Crystal record: V2Cr2C3 (C2/m)

The starting structure is a calculated one from the Alexandria database (agm005554651).

We optimised the atoms and lattice with plane-wave r2SCAN in VASP, keeping the symmetry. For comparison we relaxed it with PBEsol (GPAW) and the machine-learned potential MACE-MPA-0.

Computing times, on virtual CPUs of a shared AMD EPYC server
Method | k-points | One run
r2SCAN (VASP) | 12×12×7 | not given
r2SCAN (GPAW) | 12×12×7 | 5.7 min on 8 CPUs
PBEsol (GPAW) | 12×12×7 | 2.4 min on 8 CPUs
SCAN (VASP) | 12×12×7 | not given
TM (VASP) | 12×12×7 | not given
MACE-MPA-0 | n/a | under 1 s on 1 CPU
One run is the wall time to compute the 7-atom cell from scratch, at fixed geometry with those k-points, plus any analysis of its bands, orbitals and charges, which differs between methods.

The properties listed below are for a state with no moment on Cr. The formation energy's elemental references include diamond-cubic C. The density of states is a broadened average over interpolated bands, and can be 20% or more from the value at the Fermi level itself. The k-mesh alone can make changes of about 3% in the density of states, so its trend here is hardly resolved.

Property | Method and value
Formation energy (eV/atom) | r2SCAN gives −0.320, PBEsol gives −0.366, MACE-MPA-0 gives −0.357
Volume per atom (Å³) | r2SCAN gives 9.72, PBEsol gives 9.55, MACE-MPA-0 gives 9.47
Bulk modulus (GPa) | MACE-MPA-0 gives 260
Density of states at E_F (states/eV per atom) | r2SCAN gives 0.64, PBEsol gives 0.64

It has no band gap in r2SCAN, and the states at the Fermi level are mainly Cr d and V d.

At 0 K, MACE-MPA-0 finds no imaginary vibration in a supercell of 56 atoms.

The crystal is monoclinic, C2/m (No. 12), with a = 9.636 Å, b = 2.896 Å, c = 5.026 Å, β = 104.0°. Its sites are C 2a (0, 0, 0), 4i (0.243, 0, 0.747); V 4i (0.378, 0, 0.122); Cr 4i (0.146, 0, 0.352).